Relaxed structures: Pt2Se3Te

Sheets with different numbers of (0001) layers were taken from layered Pt2Se3Te, stacked as in the bulk. Each sheet stands free in vacuum, and its atoms and in-plane lattice relaxed.

Pt2Se3Te (P3m1), relaxed in PBE+D3(BJ) (GPAW):
{"group": "P3m1", "cell": {"a": 3.85, "c": 9.666}, "sites": [["Pt", "1b", "1/3", "2/3", 0.0091], ["Pt", "1b", "1/3", "2/3", 0.4954], ["Se", "1a", 0, 0, 0.3661], ["Se", "1c", "2/3", "1/3", 0.1426], ["Se", "1c", "2/3", "1/3", 0.6233], ["Te", "1a", 0, 0, 0.8635]]}

A sheet of Pt2Se3Te (P3m1), 1 layer, relaxed in PBE+D3(BJ) (GPAW):
6
Lattice="3.8141 0 0 -1.907 3.3031 0 0 0 20.5285" pbc="T T F"
Se 0 0 6.417
Pt 1.907 1.101 7.705
Se 0 2.202 8.953
Te 0 0 11.365
Pt 1.907 1.101 12.778
Se 0 2.202 14.109

A sheet of Pt2Se3Te (P3m1), 2 layers, relaxed in PBE+D3(BJ) (GPAW):
12
Lattice="3.8304 0 0 -1.9152 3.3172 0 0 0 30.2294" pbc="T T F"
Se 0 0 6.414
Pt 1.915 1.106 7.692
Se 0 2.211 8.933
Te 0 0 11.317
Pt 1.915 1.106 12.74
Se 0 2.211 14.043
Se 0 0 16.203
Pt 1.915 1.106 17.466
Se 0 2.211 18.711
Te 0 0 21.072
Pt 1.915 1.106 22.473
Se 0 2.211 23.796
